Relaxed structures: RuNi

In RuNi, every Ni atom was replaced by Rh, Pd or Ir. Each began in the structure of RuNi, and the atoms and the lattice relaxed within its symmetry.

RuNi (P4/nmm), relaxed in r2SCAN (our DFT code):
{"group": "P4/nmm", "origin": 2, "cell": {"a": 2.614, "c": 7.073}, "sites": [["Ni", "2c", 0.25, 0.25, 0.1164], ["Ru", "2c", 0.25, 0.25, 0.6325]]}

RuNi (P4/nmm), relaxed in PBEsol (our DFT code):
{"group": "P4/nmm", "origin": 2, "cell": {"a": 2.603, "c": 7.06}, "sites": [["Ni", "2c", 0.25, 0.25, 0.1169], ["Ru", "2c", 0.25, 0.25, 0.6321]]}

RuNi (P4/nmm), relaxed in revTPSS (VASP):
{"group": "P4/nmm", "origin": 2, "cell": {"a": 2.613, "c": 7.039}, "sites": [["Ni", "2c", 0.25, 0.25, 0.1154], ["Ru", "2c", 0.25, 0.25, 0.6337]]}

RuNi (P4/nmm), relaxed in LDA (SIESTA):
{"group": "P4/nmm", "origin": 2, "cell": {"a": 2.59, "c": 6.974}, "sites": [["Ni", "2c", 0.25, 0.25, 0.1161], ["Ru", "2c", 0.25, 0.25, 0.6336]]}

RuRh (P4/nmm), relaxed in r2SCAN (our DFT code):
{"group": "P4/nmm", "origin": 2, "cell": {"a": 2.678, "c": 7.596}, "sites": [["Rh", "2c", 0.25, 0.25, 0.1289], ["Ru", "2c", 0.25, 0.25, 0.6225]]}

RuRh (P4/nmm), relaxed in PBEsol (our DFT code):
{"group": "P4/nmm", "origin": 2, "cell": {"a": 2.665, "c": 7.559}, "sites": [["Rh", "2c", 0.25, 0.25, 0.1285], ["Ru", "2c", 0.25, 0.25, 0.6228]]}

RuRh (P4/nmm), relaxed in revTPSS (VASP):
{"group": "P4/nmm", "origin": 2, "cell": {"a": 2.676, "c": 7.59}, "sites": [["Rh", "2c", 0.25, 0.25, 0.1283], ["Ru", "2c", 0.25, 0.25, 0.6229]]}

RuRh (P4/nmm), relaxed in LDA (SIESTA):
{"group": "P4/nmm", "origin": 2, "cell": {"a": 2.654, "c": 7.523}, "sites": [["Rh", "2c", 0.25, 0.25, 0.1283], ["Ru", "2c", 0.25, 0.25, 0.6229]]}

RuPd (P4/nmm), relaxed in r2SCAN (our DFT code):
{"group": "P4/nmm", "origin": 2, "cell": {"a": 2.708, "c": 7.758}, "sites": [["Pd", "2c", 0.25, 0.25, 0.1326], ["Ru", "2c", 0.25, 0.25, 0.6103]]}

RuPd (P4/nmm), relaxed in PBEsol (our DFT code):
{"group": "P4/nmm", "origin": 2, "cell": {"a": 2.692, "c": 7.699}, "sites": [["Pd", "2c", 0.25, 0.25, 0.1322], ["Ru", "2c", 0.25, 0.25, 0.6117]]}

RuPd (P4/nmm), relaxed in revTPSS (VASP):
{"group": "P4/nmm", "origin": 2, "cell": {"a": 2.699, "c": 7.711}, "sites": [["Pd", "2c", 0.25, 0.25, 0.1315], ["Ru", "2c", 0.25, 0.25, 0.6131]]}

RuPd (P4/nmm), relaxed in LDA (SIESTA):
{"group": "P4/nmm", "origin": 2, "cell": {"a": 2.673, "c": 7.635}, "sites": [["Pd", "2c", 0.25, 0.25, 0.1313], ["Ru", "2c", 0.25, 0.25, 0.6128]]}

RuIr (P4/nmm), relaxed in r2SCAN (our DFT code):
{"group": "P4/nmm", "origin": 2, "cell": {"a": 2.695, "c": 7.636}, "sites": [["Ir", "2c", 0.25, 0.25, 0.1289], ["Ru", "2c", 0.25, 0.25, 0.6234]]}

RuIr (P4/nmm), relaxed in PBEsol (our DFT code):
{"group": "P4/nmm", "origin": 2, "cell": {"a": 2.684, "c": 7.603}, "sites": [["Ir", "2c", 0.25, 0.25, 0.1288], ["Ru", "2c", 0.25, 0.25, 0.6232]]}

RuIr (P4/nmm), relaxed in revTPSS (VASP):
{"group": "P4/nmm", "origin": 2, "cell": {"a": 2.689, "c": 7.622}, "sites": [["Ir", "2c", 0.25, 0.25, 0.1283], ["Ru", "2c", 0.25, 0.25, 0.6237]]}

RuIr (P4/nmm), relaxed in LDA (SIESTA):
{"group": "P4/nmm", "origin": 2, "cell": {"a": 2.673, "c": 7.553}, "sites": [["Ir", "2c", 0.25, 0.25, 0.129], ["Ru", "2c", 0.25, 0.25, 0.6231]]}

RuIr (P4/nmm), held on the lattice of RuNi, relaxed in r2SCAN (our DFT code):
{"group": "P4/nmm", "origin": 2, "cell": {"a": 2.614, "c": 7.073}, "sites": [["Ir", "2c", 0.25, 0.25, 0.1287], ["Ru", "2c", 0.25, 0.25, 0.6217]]}

RuIr (P4/nmm), held on the lattice of RuNi, relaxed in PBEsol (our DFT code):
{"group": "P4/nmm", "origin": 2, "cell": {"a": 2.603, "c": 7.06}, "sites": [["Ir", "2c", 0.25, 0.25, 0.1287], ["Ru", "2c", 0.25, 0.25, 0.6216]]}

RuIr (P4/nmm), held on the lattice of RuNi, relaxed in revTPSS (VASP):
{"group": "P4/nmm", "origin": 2, "cell": {"a": 2.613, "c": 7.039}, "sites": [["Ir", "2c", 0.25, 0.25, 0.1282], ["Ru", "2c", 0.25, 0.25, 0.6221]]}

RuIr (P4/nmm), held on the lattice of RuNi, relaxed in LDA (SIESTA):
{"group": "P4/nmm", "origin": 2, "cell": {"a": 2.59, "c": 6.974}, "sites": [["Ir", "2c", 0.25, 0.25, 0.1286], ["Ru", "2c", 0.25, 0.25, 0.6217]]}
